Relaxed structures: TiSn3S6Se2

Hydrostatic pressure was applied to TiSn3S6Se2. The atoms and the lattice relaxed at each pressure.

TiSn3S6Se2 (C2), relaxed in LDA (CP2K):
{"group": "C2", "cell": {"a": 12.301, "b": 7.25, "c": 7.212, "beta": 123.77}, "sites": [["S", "4c", 0.0027, 0.3786, 0.7555], ["S", "4c", 0.2347, 0.6248, 0.2347], ["S", "4c", 0.25, 0.1283, 0.2481], ["Se", "4c", 0.0147, 0.8776, 0.2447], ["Sn", "2b", 0, 0.6353, 0.5], ["Sn", "4c", 0.2421, 0.88, 0.9938], ["Ti", "2a", 0, 0.5859, 0]]}

TiSn3S6Se2 (C2), at 0.5 GPa, relaxed in r2SCAN (VASP):
{"group": "C2", "cell": {"a": 12.576, "b": 7.366, "c": 7.361, "beta": 124.21}, "sites": [["S", "4c", 0.0045, 0.3835, 0.7568], ["S", "4c", 0.2357, 0.6232, 0.2303], ["S", "4c", 0.2473, 0.6271, 0.7541], ["Se", "4c", 0.0109, 0.8752, 0.2444], ["Sn", "2b", 0, 0.6333, 0.5], ["Sn", "4c", 0.2444, 0.8777, 0.9968], ["Ti", "2a", 0, 0.5931, 0]]}

TiSn3S6Se2 (C2), at 0.5 GPa, relaxed in PBEsol (VASP):
{"group": "C2", "cell": {"a": 12.418, "b": 7.298, "c": 7.283, "beta": 123.92}, "sites": [["S", "4c", 0.0041, 0.3797, 0.7557], ["S", "4c", 0.2348, 0.6243, 0.2335], ["S", "4c", 0.2495, 0.6292, 0.7526], ["Se", "4c", 0.0154, 0.8763, 0.2441], ["Sn", "2b", 0, 0.6351, 0.5], ["Sn", "4c", 0.2418, 0.8801, 0.9944], ["Ti", "2a", 0, 0.5857, 0]]}

TiSn3S6Se2 (C2), at 0.5 GPa, relaxed in LDA (CP2K):
{"group": "C2", "cell": {"a": 12.261, "b": 7.223, "c": 7.182, "beta": 123.79}, "sites": [["S", "4c", 0.0022, 0.3774, 0.755], ["S", "4c", 0.2353, 0.6248, 0.2365], ["S", "4c", 0.2496, 0.1283, 0.249], ["Se", "4c", 0.0152, 0.8788, 0.2454], ["Sn", "2b", 0, 0.6349, 0.5], ["Sn", "4c", 0.2422, 0.8799, 0.9939], ["Ti", "2a", 0, 0.5865, 0]]}

TiSn3S6Se2 (C2), at 1 GPa, relaxed in r2SCAN (VASP):
{"group": "C2", "cell": {"a": 12.533, "b": 7.34, "c": 7.333, "beta": 124.22}, "sites": [["S", "4c", 0.004, 0.3825, 0.7563], ["S", "4c", 0.2362, 0.6231, 0.232], ["S", "4c", 0.2477, 0.6271, 0.7535], ["Se", "4c", 0.0114, 0.8762, 0.2448], ["Sn", "2b", 0, 0.6331, 0.5], ["Sn", "4c", 0.2445, 0.8776, 0.997], ["Ti", "2a", 0, 0.5938, 0]]}

TiSn3S6Se2 (C2), at 1 GPa, relaxed in PBEsol (VASP):
{"group": "C2", "cell": {"a": 12.374, "b": 7.27, "c": 7.247, "beta": 123.93}, "sites": [["S", "4c", 0.0036, 0.3783, 0.7552], ["S", "4c", 0.2354, 0.6242, 0.2355], ["S", "4c", 0.25, 0.1292, 0.2483], ["Se", "4c", 0.0161, 0.8778, 0.2448], ["Sn", "2b", 0, 0.6346, 0.5], ["Sn", "4c", 0.2418, 0.88, 0.9945], ["Ti", "2a", 0, 0.5864, 0]]}

TiSn3S6Se2 (C2), at 1 GPa, relaxed in LDA (CP2K):
{"group": "C2", "cell": {"a": 12.224, "b": 7.198, "c": 7.154, "beta": 123.81}, "sites": [["S", "4c", 0.0018, 0.3763, 0.7546], ["S", "4c", 0.2359, 0.6248, 0.2382], ["S", "4c", 0.2493, 0.1282, 0.2497], ["Se", "4c", 0.0156, 0.88, 0.246], ["Sn", "2b", 0, 0.6345, 0.5], ["Sn", "4c", 0.2422, 0.8798, 0.9939], ["Ti", "2a", 0, 0.5872, 0]]}

TiSn3S6Se2 (C2), at 1.5 GPa, relaxed in r2SCAN (VASP):
{"group": "C2", "cell": {"a": 12.492, "b": 7.315, "c": 7.306, "beta": 124.23}, "sites": [["S", "4c", 0.0035, 0.3815, 0.7559], ["S", "4c", 0.2368, 0.6231, 0.2335], ["S", "4c", 0.2481, 0.627, 0.7529], ["Se", "4c", 0.0118, 0.8773, 0.2454], ["Sn", "2b", 0, 0.6328, 0.5], ["Sn", "4c", 0.2446, 0.8775, 0.9971], ["Ti", "2a", 0, 0.5945, 0]]}

TiSn3S6Se2 (C2), at 1.5 GPa, relaxed in PBEsol (VASP):
{"group": "C2", "cell": {"a": 12.332, "b": 7.243, "c": 7.214, "beta": 123.93}, "sites": [["S", "4c", 0.0031, 0.377, 0.7549], ["S", "4c", 0.236, 0.624, 0.2375], ["S", "4c", 0.2495, 0.1293, 0.2491], ["Se", "4c", 0.0167, 0.8792, 0.2456], ["Sn", "2b", 0, 0.6341, 0.5], ["Sn", "4c", 0.2418, 0.8799, 0.9946], ["Ti", "2a", 0, 0.5872, 0]]}

TiSn3S6Se2 (C2), at 1.5 GPa, relaxed in LDA (CP2K):
{"group": "C2", "cell": {"a": 12.187, "b": 7.174, "c": 7.126, "beta": 123.81}, "sites": [["S", "4c", 0.0015, 0.3751, 0.7543], ["S", "4c", 0.2364, 0.6248, 0.2399], ["S", "4c", 0.249, 0.1283, 0.2505], ["Se", "4c", 0.0161, 0.8811, 0.2467], ["Sn", "2b", 0, 0.6341, 0.5], ["Sn", "4c", 0.2422, 0.8798, 0.9939], ["Ti", "2a", 0, 0.5878, 0]]}
